Crystal record: TiPtCu4 (F-43m)

This crystal was built from TiAgCu4 (F-43m) by replacing Ag by Pt.

We optimised the atoms and lattice with plane-wave r2SCAN in our DFT code, keeping the symmetry. For comparison we relaxed it with the hybrid HSE06 (our DFT code).

Computing times, on virtual CPUs of a shared AMD EPYC server
Method | k-points | One run
r2SCAN (our DFT code) | 10×10×10 | 47 s on 1 CPU
r2SCAN+rVV10 (VASP) | 10×10×10 | not given
r2SCAN-L (VASP) | 10×10×10 | not given
HSE06 (our DFT code) | 8×8×8 | 45 s on 6 CPUs
HSE12 (our DFT code) | 8×8×8 | 43 s on 6 CPUs
PBEsol+DMFT (w2dynamics) | 16×16×16 | not given
One run is the wall time to compute the 6-atom cell from scratch, at fixed geometry with those k-points, plus any analysis of its bands, orbitals and charges, which differs between methods. DMFT's k-points and times are for primitive cells, which can have fewer atoms, and one run covers its bands and all the iterations of its loop.

The plasma energy is the unscreened one, from the bands' slopes on the Fermi surface, which was sampled on a fine grid of its own, and not on the k-mesh. It is not the plasmon's energy, which is shifted by transitions between bands. Among metals that have been measured, Drude fits to optical data mostly come within 10% of such values for simple and noble metals. They are up to about 40% lower for transition metals and their compounds, and lower still for strongly correlated ones. Spin-orbit coupling can matter with Pt: in tests on metals with 5d elements, it lowered the plasma energy by 5% typically and 17% at most. The resistivity is only the part that phonons cause in a perfect, ordered crystal, by the Boltzmann equation with harmonic phonons and no thermal expansion. In tests, half of 74 compounds measured 1.1 to 2 times r2SCAN's value, or 1.2 to 2.1 times PBEsol's, in part from their defects. A quarter measured more, carbides often several times as much, and a few about a third less than was computed. Spin-orbit coupling is left out, and can matter with Pt: in tests with Ta, W, Re, Ir and Pt, leaving it out put the resistivity 4 to 36% low. HSE06 tends to make a metal's bands too wide and its moments too large, so a GGA is often nearer to measurement.

Method | Formation energy (eV/atom) | Volume per atom (Å³) | Resistivity from phonons at 300 K (mean over directions), in μΩ cm | Drude plasma energy (mean over directions), in eV
r2SCAN | −0.305 | 12.65 | 24.2 | 2.15
HSE06 | −0.274 | 12.83 | n/a | n/a

It has no band gap in r2SCAN. It has none in HSE06 or HSE12 either. In VASP, PBEsol gives a Drude plasma energy (mean over directions) of 2.12 eV (while in our DFT code it gives 2.23 eV). Dynamical mean-field theory (PBEsol+DMFT in w2dynamics; U = 3.7 eV and J = 0.57 eV on Ti d) describes the paramagnet at 600 K. Such results depend on U and J. The paramagnet is a Fermi liquid. It has a mass enhancement of 1.1 and no large unscreened d moment.

At 0 K, r2SCAN finds no imaginary vibration in a supercell of 162 atoms.

data_TiPtCu4
_symmetry_space_group_name_H-M 'F-43m'
_symmetry_Int_Tables_number 216
_cell_length_a 6.721
_cell_length_b 6.721
_cell_length_c 6.721
_cell_angle_alpha 90
_cell_angle_beta 90
_cell_angle_gamma 90
loop_
_atom_site_label
_atom_site_fract_x
_atom_site_fract_y
_atom_site_fract_z
Ti1 0 0 0
Cu1 0.1248 0.1248 0.6248
Pt1 0.25 0.25 0.25